Relaxed structures: CeCuAl

Films of CeCuAl with (10-10) faces were cut to different thicknesses. Each has the bulk's composition, and bare surfaces. The in-plane lattice was held at the bulk's, and all atoms relaxed.

CeCuAl (P-62m), spin-polarized, relaxed in r2SCAN (VASP) (doubtful):
{"group": "P-62m", "cell": {"a": 7.128, "c": 4.136}, "sites": [["Al", "3g", 0, 0.773, 0.5], ["Ce", "3f", 0, 0.4245, 0], ["Cu", "1a", 0, 0, 0], ["Cu", "2d", "1/3", "2/3", 0.5]]}

CeCuAl (P-62m), spin-polarized, relaxed in rMS-RPBEl (VASP) (doubtful):
{"group": "P-62m", "cell": {"a": 6.999, "c": 4.175}, "sites": [["Al", "3g", 0, 0.7672, 0.5], ["Ce", "3f", 0, 0.4218, 0], ["Cu", "1a", 0, 0, 0], ["Cu", "2d", "1/3", "2/3", 0.5]]}

The (10-10) surface of CeCuAl (P-62m), 5.9 Å film, spin-polarized, relaxed in PBEsol (our DFT code):
9
Lattice="6.8338 0 0 0 4.2183 0 0 0 18.0341" pbc="T T F"
Ce 4.83 0 6.591
Cu 0.047 2.109 7.205
Al 2.576 2.109 7.608
Ce 0.588 0 9.017
Cu 3.449 0 9.017
Al 4.975 2.109 9.017
Al 2.576 2.109 10.426
Cu 0.047 2.109 10.829
Ce 4.83 0 11.443
